Relaxed structures: ZrCo4Pd

In ZrCo4Pd, one Co atom in 16 was replaced by Mn, Ni or Pt. All runs used one cell of 24 atoms, in which the atoms and the lattice relaxed.

ZrCo4Pd (F-43m), spin-polarized, relaxed in HSE06:
{"group": "F-43m", "cell": {"a": 6.934}, "sites": [["Co", "16e", 0.1294, 0.1294, 0.6294], ["Pd", "4c", 0.25, 0.25, 0.25], ["Zr", "4a", 0, 0, 0]]}

Mn substituting for Co in ZrCo4Pd (F-43m), 1 in 16, spin-polarized, relaxed in r2SCAN:
{"group": "R3m", "cell": {"a": 9.643, "c": 11.84}, "sites": [["Co", "9b", 0.0851, 0.1702, 0.5469], ["Co", "9b", 0.1644, 0.0822, 0.2077], ["Co", "9b", 0.1701, 0.3403, 0.7056], ["Co", "18c", 0.0023, 0.2524, 0.8728], ["Mn", "3a", 0, 0, 0.3799], ["Pd", "3a", 0, 0, 0.7484], ["Pd", "9b", 0.1668, 0.3337, 0.0843], ["Zr", "3a", 0, 0, 0.9948], ["Zr", "9b", 0.1673, 0.3346, 0.3356]]}

Mn substituting for Co in ZrCo4Pd (F-43m), 1 in 16, spin-polarized, relaxed in PBEsol:
{"group": "R3m", "cell": {"a": 9.527, "c": 11.667}, "sites": [["Co", "9b", 0.0013, 0.5006, 0.6238], ["Co", "9b", 0.0838, 0.1675, 0.793], ["Co", "9b", 0.1654, 0.0827, 0.4573], ["Co", "18c", 0.0844, 0.4162, 0.7919], ["Mn", "3a", 0, 0, 0.6231], ["Pd", "3a", 0, 0, 0.249], ["Pd", "9b", 0.0014, 0.5007, 0.2505], ["Zr", "3a", 0, 0, 0.0008], ["Zr", "9b", 0.0029, 0.5015, 0.0006]]}

Mn substituting for Co in ZrCo4Pd (F-43m), 1 in 16, spin-polarized, relaxed in r2SCAN+rVV10:
{"group": "R3m", "cell": {"a": 9.604, "c": 11.797}, "sites": [["Co", "9b", 0.0848, 0.1695, 0.5465], ["Co", "9b", 0.1649, 0.0824, 0.2074], ["Co", "9b", 0.1698, 0.3396, 0.7062], ["Co", "18c", 0.0021, 0.2521, 0.873], ["Mn", "3a", 0, 0, 0.3794], ["Pd", "3a", 0, 0, 0.7489], ["Pd", "9b", 0.1669, 0.3339, 0.084], ["Zr", "3a", 0, 0, 0.9953], ["Zr", "9b", 0.1673, 0.3346, 0.3352]]}

Mn substituting for Co in ZrCo4Pd (F-43m), 1 in 16, spin-polarized, relaxed in HSE06:
{"group": "R3m", "cell": {"a": 9.747, "c": 12.191}, "sites": [["Co", "9b", 0.0885, 0.1771, 0.5479], ["Co", "9b", 0.1612, 0.0806, 0.2104], ["Co", "9b", 0.1728, 0.3457, 0.7009], ["Co", "18c", 0.0006, 0.2475, 0.8711], ["Mn", "3a", 0, 0, 0.3807], ["Pd", "3a", 0, 0, 0.7479], ["Pd", "9b", 0.1672, 0.3345, 0.0865], ["Zr", "3a", 0, 0, 0.0046], ["Zr", "9b", 0.1682, 0.3363, 0.3343]]}

Ni substituting for Co in ZrCo4Pd (F-43m), 1 in 16, spin-polarized, relaxed in r2SCAN:
{"group": "R3m", "cell": {"a": 9.565, "c": 11.91}, "sites": [["Co", "9b", 0.0008, 0.5004, 0.3767], ["Co", "9b", 0.0837, 0.1673, 0.5424], ["Co", "9b", 0.165, 0.0825, 0.2054], ["Co", "18c", 0.0833, 0.416, 0.5424], ["Ni", "3a", 0, 0, 0.3767], ["Pd", "3a", 0, 0, 0.75], ["Pd", "9b", 0.1669, 0.3338, 0.0829], ["Zr", "3a", 0, 0, 0.9987], ["Zr", "9b", 0.0057, 0.5029, 0.9993]]}

Ni substituting for Co in ZrCo4Pd (F-43m), 1 in 16, spin-polarized, relaxed in PBEsol:
{"group": "R3m", "cell": {"a": 9.478, "c": 11.72}, "sites": [["Co", "9b", 0.0007, 0.5003, 0.3763], ["Co", "9b", 0.0827, 0.1654, 0.5426], ["Co", "9b", 0.1667, 0.0833, 0.2065], ["Co", "18c", 0.0013, 0.2512, 0.8747], ["Ni", "3a", 0, 0, 0.3764], ["Pd", "3a", 0, 0, 0.7504], ["Pd", "9b", 0.0003, 0.5001, 0.7497], ["Zr", "3a", 0, 0, 0.9993], ["Zr", "9b", 0.0029, 0.5015, 0.0003]]}

Ni substituting for Co in ZrCo4Pd (F-43m), 1 in 16, spin-polarized, relaxed in r2SCAN+rVV10:
{"group": "R3m", "cell": {"a": 9.535, "c": 11.857}, "sites": [["Co", "9b", 0.0009, 0.5005, 0.376], ["Co", "9b", 0.0839, 0.1678, 0.5427], ["Co", "9b", 0.1651, 0.0825, 0.2059], ["Co", "18c", 0.0832, 0.4162, 0.5421], ["Ni", "3a", 0, 0, 0.3771], ["Pd", "3a", 0, 0, 0.7498], ["Pd", "9b", 0.0001, 0.5001, 0.7497], ["Zr", "3a", 0, 0, 0.9988], ["Zr", "9b", 0.0062, 0.5031, 0.9996]]}

Ni substituting for Co in ZrCo4Pd (F-43m), 1 in 16, spin-polarized, relaxed in HSE06:
{"group": "R3m", "cell": {"a": 9.752, "c": 12.076}, "sites": [["Co", "9b", 0.0038, 0.5019, 0.3719], ["Co", "9b", 0.0855, 0.171, 0.5442], ["Co", "9b", 0.1656, 0.0828, 0.2038], ["Co", "18c", 0.0861, 0.4137, 0.5436], ["Ni", "3a", 0, 0, 0.3786], ["Pd", "3a", 0, 0, 0.7509], ["Pd", "9b", 0.0011, 0.5006, 0.7497], ["Zr", "3a", 0, 0, 0.9902], ["Zr", "9b", 0.0068, 0.5034, 0.0032]]}

Pt substituting for Co in ZrCo4Pd (F-43m), 1 in 16, spin-polarized, relaxed in r2SCAN:
{"group": "R3m", "cell": {"a": 9.612, "c": 12.052}, "sites": [["Co", "9b", 0.0861, 0.1721, 0.5512], ["Co", "9b", 0.167, 0.3339, 0.7093], ["Co", "9b", 0.1677, 0.0839, 0.2035], ["Co", "18c", 0.0819, 0.4151, 0.5391], ["Pd", "3a", 0, 0, 0.7509], ["Pd", "9b", 0.0102, 0.5051, 0.7498], ["Pt", "3a", 0, 0, 0.3808], ["Zr", "3a", 0, 0, 0.9937], ["Zr", "9b", 0.0061, 0.503, 0.9995]]}

Pt substituting for Co in ZrCo4Pd (F-43m), 1 in 16, spin-polarized, relaxed in PBEsol:
{"group": "R3m", "cell": {"a": 9.514, "c": 11.873}, "sites": [["Co", "9b", 0.0005, 0.5002, 0.3757], ["Co", "9b", 0.0839, 0.1678, 0.5492], ["Co", "9b", 0.1689, 0.0844, 0.2014], ["Co", "18c", 0.0012, 0.2513, 0.8736], ["Pd", "3a", 0, 0, 0.7512], ["Pd", "9b", 0.0076, 0.5038, 0.7505], ["Pt", "3a", 0, 0, 0.377], ["Zr", "3a", 0, 0, 0.9974], ["Zr", "9b", 0.0009, 0.5005, 0.0008]]}

Pt substituting for Co in ZrCo4Pd (F-43m), 1 in 16, spin-polarized, relaxed in r2SCAN+rVV10:
{"group": "R3m", "cell": {"a": 9.579, "c": 12.005}, "sites": [["Co", "9b", 0.0859, 0.1719, 0.5511], ["Co", "9b", 0.167, 0.334, 0.709], ["Co", "9b", 0.1678, 0.0839, 0.2034], ["Co", "18c", 0.0821, 0.4154, 0.5392], ["Pd", "3a", 0, 0, 0.7507], ["Pd", "9b", 0.0097, 0.5049, 0.7499], ["Pt", "3a", 0, 0, 0.3804], ["Zr", "3a", 0, 0, 0.9943], ["Zr", "9b", 0.0055, 0.5028, 0.9998]]}

Pt substituting for Co in ZrCo4Pd (F-43m), 1 in 16, spin-polarized, relaxed in HSE06:
{"group": "R3m", "cell": {"a": 9.789, "c": 12.219}, "sites": [["Co", "9b", 0.0037, 0.5018, 0.3715], ["Co", "9b", 0.0862, 0.1724, 0.5482], ["Co", "9b", 0.1715, 0.0858, 0.2012], ["Co", "18c", 0.0867, 0.4138, 0.5424], ["Pd", "3a", 0, 0, 0.7512], ["Pd", "9b", 0.0093, 0.5046, 0.7511], ["Pt", "3a", 0, 0, 0.3751], ["Zr", "3a", 0, 0, 0.9867], ["Zr", "9b", 0.0076, 0.5038, 0.0057]]}
